Relaxed structures: ScTaS2Te2

In ScTaS2Te2, every S atom was replaced by O or Se. Each began in the structure of ScTaS2Te2, and the atoms and the lattice relaxed within its symmetry.

ScTaO2Te2 (P3m1), unstable to distortion according to a learned potential, relaxed in PBE+D3(BJ) (VASP):
{"group": "P3m1", "cell": {"a": 3.315, "c": 11.983}, "sites": [["O", "1a", 0, 0, 0.6466], ["O", "1c", "2/3", "1/3", 0.1388], ["Sc", "1a", 0, 0, 0.1972], ["Ta", "1c", "2/3", "1/3", 0.7235], ["Te", "1a", 0, 0, 0.8928], ["Te", "1c", "2/3", "1/3", 0.4012]]}

ScTaSe2Te2 (P3m1), held on the lattice of ScTaS2Te2, relaxed in PBE+D3(BJ) (VASP):
{"group": "P3m1", "cell": {"a": 3.501, "c": 13.259}, "sites": [["Sc", "1a", 0, 0, 0.2302], ["Se", "1a", 0, 0, 0.6236], ["Se", "1c", "2/3", "1/3", 0.1119], ["Ta", "1c", "2/3", "1/3", 0.7449], ["Te", "1a", 0, 0, 0.8901], ["Te", "1c", "2/3", "1/3", 0.3993]]}
